Monoclinic Ti2Se3 from first principles

The starting structure is a calculated one from the Open Quantum Materials Database.

VASP relaxed the cell in r2SCAN, with PBE PAW potentials (Ti_sv, Se), a 500 eV cutoff, Gaussian smearing of 0.1 eV. That geometry also served for HLE17 (VASP). A copy was also relaxed with PBEsol (VASP) and the machine-learned potential MACE-MPA-0.

Computing times, on virtual CPUs of a shared AMD EPYC server
Method | k-points | One run
r2SCAN (VASP) | 5×9×4 | not given
r2SCAN (GPAW) | 5×9×4 | 5 min on 8 CPUs
PBEsol (VASP) | 5×9×4 | not given
r2SCAN+rVV10 (VASP) | 5×9×4 | not given
HLE17 (VASP) | 5×9×4 | not given
HSE06 (VASP) | 3×5×2 | not given
MACE-MPA-0 | n/a | under 1 s on 1 CPU
PBEsol+DMFT (w2dynamics) | 10×6×4 | not given
One run is the wall time to compute the 10-atom cell from scratch, at fixed geometry with those k-points, plus any analysis of its bands, orbitals and charges, which differs between methods. DMFT's k-points and times are for primitive cells, which can have fewer atoms, and one run covers its bands and all the iterations of its loop.

HLE17 is the meta-GGA TPSS with its exchange raised by a quarter and its correlation halved, for band gaps. The density of states is a broadened average over interpolated bands, and can be 20% or more from the value at the Fermi level itself. A review of the runs doubts the density of states from r2SCAN (VASP), r2SCAN+rVV10 (VASP) and HLE17 (VASP), as the average over energy may be far from the value at the Fermi level itself, and can even change the other way.

The crystal is monoclinic (P21/m). Its primitive cell in POSCAR format:
Ti2Se3
1.0
6.4969 0 -0.0137
0 3.6101 0
-2.2472 0 8.8052
Ti Se
4 6
Direct
0.1341 0.75 0.1554
0.8659 0.25 0.8446
0.2806 0.75 0.4967
0.7194 0.25 0.5033
0.5235 0.75 0.3205
0.4765 0.25 0.6795
0.7522 0.75 0.0023
0.2478 0.25 0.9977
0.9736 0.75 0.6606
0.0264 0.25 0.3394

Property | r2SCAN | PBEsol | MACE-MPA-0 | HLE17
Formation energy (eV/atom) | −1.358 | −1.227 | −1.189 | n/a
Volume per atom (Å³) | 20.64 | 19.46 | 20.76 | n/a
Bulk modulus (GPa) | n/a | n/a | 53 | n/a
Density of states at E_F (states/eV per atom) | 0.42 | 0.65 | n/a | 0.54

It has no band gap in r2SCAN, and the states at the Fermi level are mainly Ti d. Dynamical mean-field theory (PBEsol+DMFT in w2dynamics; U = 3.7 eV and J = 0.57 eV on Ti d; a static U of 3 eV on Se p) describes the paramagnet at 600 K. Such results depend on U and J, and some true Mott insulators stay metals. The paramagnet is a Fermi liquid. It has a mass enhancement of 1.3 and no large unscreened d moment.

At 0 K, MACE-MPA-0 finds no imaginary vibration in a supercell of 80 atoms.